Relaxed structures from a DFT study of interstitial Fe in Si3N4 (P31c)

They can include metastable forms and reference structures, such as a clean host or a free molecule. Learned potentials proposed many of the starting structures, and made any amorphous part.

A periodic cell (FeN96Si72, charge -3, atomic moments summing to 1.1 μB), relaxed in r2SCAN:
169
Lattice="0 13.4278 0 11.6288 6.7139 0 -3.8763 6.7139 -11.2395" pbc="T T T"
Si -2.289 10.525 -11.227
Si -1.363 16.879 -11.224
Si 1.56 17.276 -11.223
Si -0.215 19.619 -11.191
N 1.244 11.39 -11.099
N 5.156 17.978 -11.066
N -2.683 8.842 -11.026
N -2.434 13.378 -11.026
N 5.282 13.452 -11.021
N 1.17 15.571 -11.039
N -2.678 17.995 -11.013
N 1.425 20.117 -11.001
N 5.023 22.282 -11
N -1.143 19.881 -9.751
N 4.005 20.062 -9.78
N 2.868 9.819 -9.738
N -1.666 11.077 -9.697
N 2.844 13.103 -9.723
N -1.169 16.044 -9.698
N 6.584 16.032 -9.726
N 2.199 17.782 -9.723
N 6.791 19.772 -9.704
N 6.019 24.547 -9.727
Si 1.315 12.247 -9.595
Si -1.612 12.816 -9.594
Si 6.084 12.846 -9.604
N 0.007 13.413 -9.602
N 7.706 13.424 -9.592
Si 0.304 15.113 -9.609
Si 8.06 15.12 -9.593
Si -2.602 19.024 -9.615
Si 5.236 18.985 -9.645
Si 3.963 21.836 -9.482
Si 2.288 19.716 -9.423
N 7.736 22.383 -8.762
N 0.002 8.825 -8.698
N 3.879 15.629 -8.735
N 2.467 21.303 -8.655
Si 1.653 9.441 -8.461
Si 2.529 16.67 -8.48
Si 6.352 23.401 -8.453
Si -1.297 9.906 -8.42
Si 3.631 13.947 -8.434
Si -2.328 16.324 -8.439
Si 5.443 16.306 -8.443
Si 7.537 20.69 -8.448
Si -0.211 7.056 -8.335
N -2.686 8.856 -8.202
N 1.134 11.234 -8.235
N 5.265 13.423 -8.204
N -2.443 13.454 -8.224
N 1.247 15.511 -8.222
N -2.695 18.009 -8.22
N 5.094 17.984 -8.233
N 5.107 22.255 -8.197
Fe 1.229 18.952 -7.636
Si 2.303 7.336 -6.982
N -1.173 10.781 -6.886
N 6.57 10.81 -6.911
N 2.833 13.722 -6.891
N -1.704 15.744 -6.904
N 6.046 15.732 -6.901
N 2.697 17.514 -6.917
N 6.764 20.475 -6.9
N -1.194 7.026 -6.84
Si 0.308 11.691 -6.807
Si 8.039 11.736 -6.799
N -0.012 13.415 -6.779
N 7.686 13.428 -6.787
Si -1.631 14.004 -6.797
Si 6.073 13.998 -6.785
Si 1.301 14.531 -6.794
Si 8.977 14.579 -6.781
Si 4.19 18.479 -6.831
Si 5.221 21.283 -6.781
N 2.074 9.095 -6.738
N 3.964 20.154 -6.705
N 0.006 17.914 -5.966
N 3.858 11.201 -5.882
N 7.734 17.911 -5.932
Si -0.208 6.234 -5.68
Si 2.482 10.18 -5.56
Si 5.433 10.546 -5.62
Si 3.629 12.878 -5.597
Si -1.366 16.888 -5.645
Si 6.385 16.866 -5.624
Si 1.574 17.237 -5.6
Si 9.306 17.252 -5.623
Si 7.529 19.599 -5.63
N 1.436 6.705 -5.411
N 5.109 8.865 -5.38
N 8.975 11.312 -5.413
N 1.229 11.373 -5.377
N 5.265 13.425 -5.384
N 1.2 15.554 -5.404
N 8.895 15.587 -5.39
N 5.1 18.011 -5.423
N 9.174 20.119 -5.406
N -1.161 2.649 -4.106
N -1.022 6.4 -4.094
N 6.063 11.133 -4.09
N 2.828 13.147 -4.066
N 6.57 16.053 -4.084
N 2.179 17.825 -4.082
N 9.921 17.826 -4.083
N 6.712 19.842 -4.102
Si 2.229 6.155 -4.003
N 3.866 6.725 -3.962
Si 4.179 8.428 -3.983
N 2.728 9.377 -4.024
Si 1.295 12.332 -3.958
Si 9.069 12.32 -3.993
Si 6.112 12.865 -3.968
N -0.026 13.447 -3.955
N 7.742 13.435 -3.994
Si 0.298 15.14 -3.976
Si 8.044 15.136 -3.958
Si 5.171 19.025 -4.013
Si 9.983 19.558 -3.978
N -0.01 8.955 -3.116
N 7.747 8.963 -3.141
N 3.862 15.67 -3.119
Si -0.236 7.259 -2.813
Si 7.513 7.277 -2.823
Si 1.558 9.614 -2.787
Si 9.316 9.62 -2.827
Si 6.394 10.003 -2.814
Si 3.653 13.984 -2.791
Si 5.434 16.324 -2.803
Si 2.515 16.702 -2.804
Si 10.261 16.695 -2.803
N 1.412 6.737 -2.592
N 5.119 8.843 -2.601
N 1.188 11.303 -2.582
N 8.946 11.299 -2.609
N 5.295 13.469 -2.584
N 1.235 15.54 -2.59
N 8.993 15.531 -2.584
N 5.059 18.016 -2.625
N 9.157 20.17 -2.601
N 2.711 4.099 -1.282
N 6.711 7.063 -1.29
N 2.159 9.035 -1.254
N 9.959 9.02 -1.316
N 6.582 10.811 -1.282
N 2.848 13.736 -1.27
N 10.598 13.732 -1.266
N 6.06 15.768 -1.277
N 10.455 17.512 -1.276
Si 4.17 5.046 -1.205
N 3.857 6.742 -1.196
Si 2.232 7.302 -1.172
Si 9.991 7.291 -1.177
Si 5.173 7.858 -1.179
Si 0.287 11.712 -1.158
Si 8.058 11.733 -1.165
N -0.01 13.419 -1.16
N 7.741 13.427 -1.218
Si 1.316 14.537 -1.162
Si 6.114 14.018 -1.13
Si 9.049 14.557 -1.119
N 7.785 17.985 -0.509
N 0.023 4.458 -0.334
N 3.854 11.206 -0.296
Si 6.435 16.986 -0.065
Si 7.525 6.186 -0.032
Si 10.302 10.131 -0.028
Si 11.425 12.86 -0.01
Si 9.271 17.229 -0.015

A periodic cell (FeN96Si72, charge -1, atomic moments summing to 1.1 μB), relaxed in r2SCAN:
169
Lattice="0 13.4278 0 11.6288 6.7139 0 -3.8763 6.7139 -11.2395" pbc="T T T"
Si -2.311 10.529 -11.235
Si -0.189 19.58 -11.214
N -2.67 8.841 -11.013
N 1.248 11.298 -11.032
N -2.456 13.399 -11.036
N 5.295 13.401 -11.024
N 1.19 15.54 -11.042
N -2.634 18.018 -11.018
N 5.134 18.037 -11.026
N 1.463 20.066 -10.978
N 5.087 22.276 -11.023
N 2.724 9.338 -9.7
N -1.715 11.113 -9.703
N 2.85 13.08 -9.711
N -1.154 16.037 -9.711
N 6.599 16.057 -9.705
N 2.19 17.75 -9.71
N -1.033 19.84 -9.704
N 6.742 19.837 -9.708
N 6.084 24.548 -9.733
Si 1.312 12.284 -9.605
Si -1.636 12.842 -9.61
Si 6.127 12.847 -9.603
N -0.008 13.398 -9.619
N 7.755 13.428 -9.59
Si 0.304 15.095 -9.62
Si 8.059 15.132 -9.59
Si -2.558 19.018 -9.598
Si 5.207 19.019 -9.585
N 3.904 20.151 -9.59
Si 4.203 21.848 -9.584
Si 2.305 19.486 -9.496
N 3.918 15.583 -8.867
N 7.774 22.397 -8.766
N -0.019 8.986 -8.748
Si 2.568 16.567 -8.452
Si -0.259 7.308 -8.434
Si 1.571 9.603 -8.425
Si -1.37 10.003 -8.422
Si 3.672 13.932 -8.442
Si -2.288 16.321 -8.429
Si 5.426 16.325 -8.44
Si 7.557 20.71 -8.447
Si 6.43 23.442 -8.448
N -2.637 8.83 -8.206
N 1.199 11.29 -8.209
N 5.309 13.403 -8.2
N -2.436 13.458 -8.224
N 1.251 15.45 -8.25
N -2.653 18.01 -8.206
N 5.056 18.001 -8.225
N 1.39 20.271 -8.238
N 5.159 22.3 -8.223
Fe 1.747 18.598 -7.187
N -1.044 7.026 -6.897
N 2.191 9.055 -6.893
N -1.177 10.813 -6.889
N 6.604 10.824 -6.903
N 2.862 13.722 -6.899
N -1.69 15.736 -6.893
N 6.035 15.738 -6.908
Si 3.988 18.506 -6.871
N 6.796 20.506 -6.9
Si 2.354 7.312 -6.791
Si 0.305 11.718 -6.784
Si 8.076 11.734 -6.784
N -0.004 13.411 -6.783
N 7.747 13.431 -6.778
Si -1.627 13.999 -6.786
Si 6.115 14.009 -6.785
Si 1.322 14.525 -6.788
Si 9.057 14.554 -6.779
N 2.898 17.009 -6.801
Si 5.292 21.349 -6.772
N 4.006 20.289 -6.746
N 3.886 11.204 -5.918
N -0.002 17.882 -5.894
N 7.722 17.905 -5.945
Si -0.219 6.16 -5.631
Si 2.534 10.167 -5.619
Si 5.468 10.575 -5.606
Si 3.661 12.887 -5.608
Si -1.357 16.857 -5.609
Si 6.325 16.903 -5.647
Si 1.632 17.146 -5.559
Si 9.293 17.256 -5.623
Si 7.526 19.594 -5.627
N 5.063 18.073 -5.46
N 1.425 6.7 -5.413
N 5.147 8.9 -5.37
N 1.246 11.316 -5.4
N 8.99 11.307 -5.393
N 5.303 13.416 -5.386
N 1.156 15.495 -5.375
N 8.95 15.569 -5.401
N 9.179 20.102 -5.403
N -1.176 2.608 -4.073
N -1.032 6.41 -4.094
N 2.723 9.336 -4.092
N 6.079 11.136 -4.071
N 2.847 13.117 -4.075
N 6.568 16.062 -4.106
N 9.919 17.818 -4.089
N 6.717 19.836 -4.096
Si 2.25 6.11 -3.993
N 3.868 6.72 -3.972
Si 4.2 8.418 -3.992
Si 1.316 12.299 -3.971
Si 9.066 12.31 -3.976
Si 6.125 12.865 -3.958
N -0.014 13.401 -3.95
N 7.752 13.44 -3.968
Si 8.044 15.146 -3.984
N 2.184 17.797 -4.038
Si 5.173 19.013 -4.022
Si 9.988 19.546 -3.973
Si 0.285 15.1 -3.95
N -0.002 8.947 -3.13
N 7.747 8.946 -3.12
N 3.871 15.648 -3.101
Si -0.221 7.258 -2.819
Si 7.521 7.257 -2.815
Si 1.574 9.595 -2.816
Si 9.313 9.603 -2.802
Si 6.4 9.985 -2.81
Si 3.656 13.964 -2.789
Si 5.442 16.314 -2.811
Si 2.522 16.676 -2.777
Si 10.271 16.691 -2.819
N 1.42 6.726 -2.607
N 5.119 8.826 -2.595
N 1.212 11.282 -2.589
N 8.955 11.292 -2.592
N 5.299 13.444 -2.567
N 1.239 15.516 -2.574
N 8.986 15.542 -2.596
N 5.075 18.003 -2.611
N 9.166 20.157 -2.591
N 2.721 4.076 -1.257
N 6.719 7.005 -1.282
N 2.184 9.017 -1.282
N 9.934 9.023 -1.273
N 6.595 10.797 -1.276
N 2.861 13.72 -1.252
N 10.6 13.733 -1.284
N 6.06 15.727 -1.274
N 10.471 17.515 -1.29
Si 4.192 5.001 -1.179
N 3.872 6.699 -1.179
Si 2.244 7.28 -1.183
Si 9.994 7.288 -1.168
Si 5.187 7.821 -1.183
Si 0.314 11.716 -1.167
Si 8.065 11.723 -1.162
N -0.002 13.417 -1.152
N 7.756 13.423 -1.161
Si 9.066 14.549 -1.169
Si 6.122 13.989 -1.129
Si 1.323 14.53 -1.149
N 0 4.47 -0.325
N 3.872 11.177 -0.311
N 7.756 17.893 -0.325
Si 7.529 6.15 -0.007
Si 2.522 10.145 -0.003
Si 10.276 10.154 0.001
Si 5.441 10.513 -0.008
Si 11.405 12.872 -0.008
Si 6.406 16.855 -0.001
Si 9.328 17.245 -0.012

A periodic cell (FeN96Si72, charge +1, atomic moments summing to 3 μB), relaxed in r2SCAN:
169
Lattice="0 13.4278 0 11.6288 6.7139 0 -3.8763 6.7139 -11.2395" pbc="T T T"
N -2.676 8.854 -11.027
N 1.25 11.317 -11.022
N -2.454 13.398 -11.027
N 5.299 13.401 -11.023
N 1.207 15.565 -11.025
N -2.63 18.028 -11.025
N 5.129 18.031 -11.027
N 1.422 20.119 -11.025
N 5.08 22.28 -11.023
N 2.715 9.333 -9.71
N -1.712 11.113 -9.71
N 2.849 13.124 -9.71
N -1.162 16.045 -9.709
N 6.604 16.068 -9.71
N 2.191 17.827 -9.71
N -1.029 19.84 -9.71
N 6.737 19.816 -9.71
N 6.066 24.541 -9.71
Si 1.319 12.308 -9.598
Si -1.631 12.848 -9.598
Si 6.123 12.846 -9.598
N -0.002 13.428 -9.598
N 7.753 13.43 -9.598
Si 0.313 15.13 -9.601
Si 8.065 15.131 -9.598
Si -2.559 19.02 -9.601
Si 5.194 19.019 -9.598
Si 2.246 19.562 -9.601
N 3.878 20.14 -9.598
Si 4.187 21.844 -9.598
N -0.003 8.956 -8.746
N 3.881 15.667 -8.745
N 7.752 22.376 -8.745
Si -0.221 7.269 -8.436
Si 1.57 9.609 -8.437
Si -1.357 9.987 -8.431
Si 3.66 13.978 -8.437
Si -2.308 16.317 -8.436
Si 5.45 16.323 -8.431
Si 2.529 16.699 -8.436
Si 7.535 20.688 -8.431
Si 6.399 23.411 -8.436
N -2.632 8.825 -8.213
N 1.203 11.294 -8.216
N -2.45 13.451 -8.213
N 5.303 13.454 -8.216
N 1.244 15.545 -8.214
N -2.665 18.006 -8.213
N 5.082 18.009 -8.212
N 1.42 20.162 -8.214
N 5.124 22.251 -8.216
N -1.028 7.019 -6.896
N 2.187 9.032 -6.905
N -1.163 10.809 -6.901
N 6.59 10.807 -6.905
N 2.851 13.732 -6.905
N -1.688 15.742 -6.896
N 6.066 15.745 -6.9
N 2.716 17.523 -6.896
N 6.726 20.445 -6.901
Si 2.253 7.302 -6.801
Si 0.312 11.722 -6.79
Si 8.055 11.729 -6.801
N 0.001 13.425 -6.786
N 7.749 13.428 -6.786
Si -1.627 14.003 -6.791
Si 6.119 14.011 -6.79
Si 1.321 14.54 -6.801
Si 9.064 14.549 -6.791
Si 4.191 18.446 -6.791
N 3.878 20.145 -6.786
Si 5.197 21.265 -6.789
N 3.876 11.19 -5.93
N 0 17.904 -5.889
N 7.752 17.904 -5.931
Si -0.209 6.179 -5.632
Si 2.525 10.155 -5.626
Si 5.449 10.538 -5.626
Si 3.655 12.878 -5.627
Si -1.37 16.871 -5.632
Si 6.399 16.87 -5.623
Si 1.579 17.233 -5.632
Si 9.325 17.25 -5.623
Si 7.533 19.593 -5.623
N 1.427 6.701 -5.41
N 5.086 8.85 -5.404
N 1.244 11.312 -5.404
N 8.989 11.314 -5.41
N 5.298 13.408 -5.404
N 1.213 15.555 -5.409
N 8.97 15.558 -5.401
N 5.112 18.023 -5.401
N 9.176 20.131 -5.402
N -1.133 2.668 -4.056
N -0.999 6.361 -4.056
N 2.714 9.328 -4.093
N 6.07 11.114 -4.093
N 2.845 13.128 -4.094
N 6.597 16.048 -4.09
N 2.132 17.827 -4.056
N 9.937 17.831 -4.091
N 6.723 19.832 -4.091
Si 2.248 6.157 -3.988
N 3.874 6.713 -3.977
Si 4.191 8.418 -3.982
Si 1.318 12.304 -3.982
Si 9.049 12.297 -3.987
Si 6.12 12.848 -3.982
N 0 13.43 -3.977
N 7.754 13.427 -3.977
Si 0.332 15.116 -3.987
Si 8.067 15.131 -3.981
Si 5.194 19.018 -3.981
Si 9.996 19.562 -3.981
Fe 0 4.476 -3.19
N 7.74 8.948 -3.132
N 0.002 8.965 -3.132
N 3.886 15.658 -3.132
Si -0.228 7.301 -2.791
Si 7.526 7.256 -2.813
Si 1.579 9.613 -2.814
Si 9.296 9.58 -2.79
Si 6.39 9.989 -2.814
Si 3.659 13.968 -2.814
Si 5.458 16.318 -2.813
Si 2.56 16.689 -2.79
Si 10.273 16.71 -2.813
N 1.405 6.715 -2.587
N 5.117 8.83 -2.595
N 1.212 11.296 -2.595
N 8.989 11.288 -2.587
N 5.3 13.445 -2.595
N 9.006 15.535 -2.599
N 1.235 15.568 -2.587
N 5.075 18.003 -2.599
N 9.176 20.174 -2.599
N 2.733 4.088 -1.269
N 6.722 7.018 -1.282
N 2.183 9.025 -1.282
N 9.926 9.017 -1.269
N 6.598 10.807 -1.282
N 2.848 13.739 -1.282
N 10.598 13.751 -1.269
N 6.066 15.741 -1.281
N 10.469 17.525 -1.282
Si 4.201 5.017 -1.165
N 3.876 6.715 -1.168
Si 2.25 7.293 -1.163
Si 9.997 7.282 -1.165
Si 5.193 7.839 -1.169
Si 0.315 11.725 -1.169
Si 8.064 11.73 -1.163
N 0 13.428 -1.168
N 7.752 13.428 -1.168
Si 6.12 14.006 -1.17
Si 1.315 14.547 -1.163
Si 9.06 14.557 -1.165
N 0 4.476 -0.406
N 3.876 11.19 -0.318
N 7.752 17.904 -0.317
Si 1.575 3.822 -0.005
Si 7.529 6.162 -0.002
Si 2.526 10.155 -0.002
Si 10.274 10.152 -0.005
Si 5.448 10.539 -0.003
Si 3.655 12.877 -0.003
Si 11.407 12.882 -0.005
Si 6.404 16.868 -0.001
Si 9.324 17.254 -0.002

A periodic cell (FeN48Si36, charge +2, atomic moments summing to 3.8 μB), relaxed in r2SCAN:
85
Lattice="3.8763 -6.7139 5.6197 -7.7525 0 5.6197 -3.8763 -6.7139 -5.6197" pbc="T T T"
N -3.888 -6.756 -3.963
N -2.697 -8.894 -2.585
N -6.363 -6.76 -2.567
N -2.656 -4.639 -2.581
N -1.69 -11.152 -1.262
N -5.021 -9.382 -1.255
N -8.794 -6.451 -1.274
N -1.04 -6.453 -1.278
N -5.584 -4.444 -1.254
N -1.163 -2.666 -1.267
N -3.889 -6.753 -1.152
Si -5.514 -6.176 -1.156
Si -2.569 -5.638 -1.172
Si -3.553 -8.445 -1.145
Si -1.355 -10.025 0.017
Si -6.139 -9.66 0.033
Si -7.981 -7.274 0.001
Si -0.23 -7.298 0.006
Si -5.239 -3.285 -0.016
Si -2.321 -2.93 -0.008
N -2.635 -8.867 0.236
N -6.339 -6.78 0.229
N -2.671 -4.621 0.218
N -1.173 -10.85 1.548
N -8.773 -7.108 1.535
N -1.041 -7.043 1.539
Si 0.297 -11.762 1.65
N -5.608 -9.062 1.558
Si -3.543 -5.092 1.615
N -4.976 -4.037 1.6
N -1.783 -2.354 1.584
Si -10.329 -7.879 1.658
Si -2.556 -7.882 1.656
Si -5.521 -7.332 1.657
N -3.885 -6.761 1.656
Si -1.644 -0.597 1.65
N -3.885 -11.212 2.506
N -7.805 -4.53 2.477
N 0.017 -4.53 2.485
Si -4.114 -12.884 2.817
Si -2.31 -10.564 2.823
Si -5.24 -10.188 2.839
Si -7.993 -6.222 2.816
Si -0.211 -6.217 2.813
Si -6.273 -3.885 2.801
Si 1.579 -3.86 2.837
Si -9.148 -3.474 2.813
Si -1.279 -3.48 2.823
N -6.507 -11.358 3.042
N -2.669 -8.88 3.047
N -6.332 -6.695 3.027
N 1.422 -6.736 3.04
N -6.527 -2.174 3.044
N -2.672 -4.558 3.052
Fe -3.9 -2.744 3.16
N -1.033 -6.424 4.345
N -5.538 -4.405 4.318
N -5.047 -9.358 4.357
Si -6.451 -12.341 4.469
Si -3.575 -8.449 4.459
N -3.88 -6.74 4.46
Si -5.508 -6.173 4.458
Si 2.241 -6.17 4.462
Si -2.561 -5.633 4.476
Si -7.458 -1.732 4.463
N -3.886 -2.299 5.187
N -7.76 -8.984 5.326
N -0.008 -8.981 5.296
Si -6.192 -9.641 5.633
Si -0.224 -7.292 5.617
Si -5.284 -3.324 5.664
N -2.648 -8.866 5.849
N 1.415 -6.768 5.849
N -6.339 -6.748 5.843
N -6.551 -11.332 5.852
N -2.674 -4.613 5.85
N -6.533 -2.158 5.852
N -5.574 -9.058 7.161
N -1.022 -7.092 7.176
N -5.023 -4.106 7.173
Si -2.585 -7.869 7.259
Si -5.518 -7.327 7.267
N -3.887 -6.744 7.271
Si -3.563 -5.049 7.284
N -3.884 -6.753 10.086

A periodic cell (FeN48Si36, charge -1, atomic moments summing to 1.1 μB), relaxed in r2SCAN:
85
Lattice="3.8763 -6.7139 5.6197 -7.7525 0 5.6197 -3.8763 -6.7139 -5.6197" pbc="T T T"
N -3.867 -6.726 -3.961
N -2.733 -8.859 -2.569
N -6.317 -6.673 -2.588
N -2.636 -4.6 -2.581
N -1.707 -11.107 -1.256
N -1.02 -6.405 -1.262
N -5.557 -4.382 -1.267
N -1.188 -2.612 -1.274
N -5.066 -9.35 -1.224
N -3.873 -6.712 -1.155
N -8.752 -6.417 -1.228
Si -5.495 -6.117 -1.166
Si -2.557 -5.596 -1.16
Si -3.608 -8.424 -1.139
Si -1.36 -9.985 0.016
Si -7.915 -7.309 0.02
Si -0.21 -7.266 0.009
Si -5.235 -3.259 0.018
Si -2.308 -2.894 0.019
Si -6.246 -9.695 0.051
N -2.64 -8.828 0.231
N -6.304 -6.704 0.218
N -2.669 -4.581 0.222
N -1.155 -10.805 1.547
N -1.026 -7.031 1.534
N -5.04 -4.08 1.547
N -5.549 -9.013 1.577
Si -10.291 -7.879 1.648
Si -5.522 -7.285 1.65
N -8.761 -7.044 1.566
N -3.876 -6.706 1.645
Si -3.571 -5.011 1.644
N -1.705 -2.32 1.558
Si 0.311 -11.742 1.658
Fe -7.719 -9.15 1.689
Si -2.569 -7.831 1.651
Si -1.624 -0.581 1.653
N -3.869 -11.188 2.521
N -7.761 -4.463 2.51
N -0.04 -4.491 2.537
Si -4.101 -12.877 2.84
Si -2.304 -10.532 2.822
Si -5.237 -10.168 2.844
Si -7.964 -6.154 2.829
Si -0.214 -6.185 2.812
Si -6.187 -3.805 2.826
Si 1.523 -3.825 2.84
Si -9.116 -3.432 2.817
Si -1.377 -3.441 2.854
N -2.667 -8.846 3.036
N -6.318 -6.65 3.038
N 1.433 -6.687 3.029
N -2.641 -4.622 3.026
N -6.576 -2.115 3.019
N -6.448 -11.379 3.08
N -1.02 -6.478 4.32
N -5.035 -9.346 4.373
N -3.89 -6.731 4.437
Si -2.544 -5.655 4.415
N -5.587 -4.381 4.365
Si -7.475 -1.686 4.44
Si -6.409 -12.339 4.495
Si -3.572 -8.42 4.458
Si -5.501 -6.108 4.465
Si 2.246 -6.126 4.456
N -3.889 -2.248 5.111
N -7.752 -8.957 5.324
N 0.001 -8.957 5.33
Si -6.178 -9.609 5.644
Si -0.216 -7.272 5.636
Si -5.264 -3.221 5.635
N -2.633 -8.807 5.845
N -6.326 -6.727 5.842
N 1.428 -6.74 5.841
N -2.585 -4.688 5.789
N -6.572 -2.102 5.82
N -6.537 -11.299 5.867
N -5.562 -9.008 7.165
N -1.011 -7.028 7.172
N -5.134 -4.124 7.166
Si -2.577 -7.787 7.265
Si -5.469 -7.255 7.263
N -3.863 -6.643 7.267
Si -3.517 -4.841 7.255
N -3.885 -6.704 10.091

A periodic cell (FeN96Si72, charge +1, atomic moments summing to 3 μB), relaxed in r2SCAN:
169
Lattice="0 13.4278 0 11.6288 6.7139 0 -3.8763 6.7139 -11.2395" pbc="T T T"
N -2.666 8.85 -11.025
N 1.237 11.314 -11.03
N -2.455 13.408 -11.025
N 5.303 13.414 -11.03
N 1.217 15.558 -11.022
N -2.64 18.023 -11.022
N 5.121 18.026 -11.025
N 1.423 20.13 -11.022
N 5.088 22.27 -11.03
N 2.744 9.385 -9.677
N -1.683 11.114 -9.714
N 2.879 13.073 -9.676
N -1.156 16.047 -9.711
N 6.59 16.042 -9.714
N 2.186 17.831 -9.712
N -1.03 19.833 -9.712
N 6.721 19.841 -9.714
N 6.005 24.54 -9.677
Si 1.297 12.297 -9.607
Si -1.633 12.848 -9.603
Si 6.124 12.871 -9.608
N 0.002 13.427 -9.597
N 7.751 13.426 -9.598
Si 0.314 15.132 -9.602
Si 8.067 15.131 -9.603
Si -2.558 19.018 -9.602
Si 5.194 19.018 -9.603
Si 2.243 19.562 -9.602
N 3.875 20.144 -9.598
Si 4.207 21.831 -9.607
N -0.013 8.947 -8.753
Fe 3.879 11.188 -8.775
N 3.878 15.679 -8.753
N 7.762 22.372 -8.753
Si -0.227 7.256 -8.434
Si 1.544 9.58 -8.411
Si -1.363 9.988 -8.435
Si 3.649 14.014 -8.411
Si -2.294 16.317 -8.433
Si 5.455 16.328 -8.435
Si 2.521 16.71 -8.434
Si 7.536 20.682 -8.435
Si 6.436 23.403 -8.411
N -2.636 8.829 -8.216
N 1.233 11.288 -8.207
N -2.452 13.446 -8.216
N 5.282 13.43 -8.207
N 1.253 15.536 -8.22
N -2.676 18.003 -8.219
N 5.087 18.009 -8.216
N 1.423 20.173 -8.22
N 5.112 22.281 -8.207
N -1.03 7.018 -6.902
N 2.172 9.016 -6.889
N -1.156 10.806 -6.903
N 6.611 10.801 -6.889
N 2.846 13.753 -6.889
N -1.687 15.741 -6.902
N 6.06 15.739 -6.903
N 2.716 17.524 -6.902
N 6.724 20.452 -6.903
Si 2.244 7.281 -6.786
Si 0.31 11.73 -6.783
Si 8.078 11.731 -6.786
N -0.001 13.428 -6.788
N 7.753 13.428 -6.788
Si -1.633 14.007 -6.79
Si 6.127 14.008 -6.783
Si 1.307 14.558 -6.786
Si 9.07 14.552 -6.79
Si 4.191 18.439 -6.79
N 3.876 20.141 -6.789
Si 5.191 21.26 -6.783
N 3.876 11.19 -6.034
N 0 17.904 -5.937
N 7.752 17.904 -5.938
Si -0.223 6.162 -5.622
Si 2.521 10.152 -5.627
Si 5.452 10.535 -5.627
Si 3.655 12.882 -5.627
Si -1.349 16.868 -5.622
Si 6.402 16.868 -5.623
Si 1.571 17.254 -5.622
Si 9.324 17.252 -5.623
Si 7.531 19.591 -5.623
N 1.422 6.686 -5.404
N 5.078 8.854 -5.408
N 1.252 11.317 -5.409
N 9.003 11.317 -5.404
N 5.299 13.398 -5.409
N 1.203 15.566 -5.404
N 8.96 15.564 -5.406
N 5.123 18.028 -5.406
N 9.175 20.119 -5.406
N -1.162 2.618 -4.091
N -1.028 6.41 -4.091
N 2.729 9.355 -4.091
N 6.038 11.113 -4.091
N 2.861 13.1 -4.091
N 6.591 16.045 -4.09
N 2.189 17.826 -4.091
N 9.943 17.827 -4.091
N 6.723 19.839 -4.091
Si 2.247 6.131 -3.979
N 3.877 6.716 -3.979
Si 4.19 8.417 -3.979
Si 1.318 12.305 -3.979
Si 9.071 12.308 -3.979
Si 6.121 12.848 -3.979
N 0.001 13.426 -3.979
N 7.75 13.427 -3.979
Si 0.31 15.13 -3.979
Si 8.066 15.13 -3.982
Si 5.193 19.02 -3.982
Si 9.998 19.562 -3.982
N 0.005 8.953 -3.127
N 7.749 8.956 -3.127
N 3.875 15.661 -3.127
Si -0.217 7.264 -2.818
Si 7.531 7.269 -2.818
Si 1.574 9.609 -2.813
Si 9.322 9.608 -2.817
Si 6.395 9.987 -2.813
Si 3.658 13.973 -2.813
Si 5.444 16.316 -2.817
Si 2.523 16.697 -2.817
Si 10.281 16.698 -2.817
N 1.426 6.739 -2.598
N 5.12 8.825 -2.594
N 1.206 11.295 -2.594
N 8.956 11.294 -2.597
N 5.302 13.45 -2.594
N 1.247 15.537 -2.597
N 8.997 15.544 -2.595
N 5.087 18.006 -2.595
N 9.173 20.162 -2.595
N 2.714 4.093 -1.286
N 6.724 7.021 -1.277
N 2.19 9.03 -1.282
N 9.94 9.031 -1.286
N 6.589 10.809 -1.282
N 2.85 13.73 -1.282
N 10.604 13.732 -1.286
N 6.063 15.741 -1.276
N 10.47 17.523 -1.277
Si 4.179 5.014 -1.182
N 3.873 6.714 -1.167
Si 2.243 7.296 -1.171
Si 10.005 7.302 -1.182
Si 5.187 7.835 -1.172
Si 0.316 11.732 -1.172
Si 8.064 11.722 -1.171
N 0.001 13.431 -1.168
N 7.754 13.425 -1.167
Si 6.126 14.002 -1.172
Si 9.073 14.54 -1.182
Si 1.321 14.551 -1.171
N 0 4.476 -0.311
N 3.876 11.19 -0.312
N 7.752 17.904 -0.28
Si 1.572 3.823 -0.008
Si 7.543 6.177 -0.015
Si 2.523 10.155 -0.004
Si 10.277 10.154 -0.008
Si 5.448 10.536 -0.004
Si 3.657 12.878 -0.005
Si 11.408 12.878 -0.008
Si 6.383 16.872 -0.015
Si 9.33 17.234 -0.015
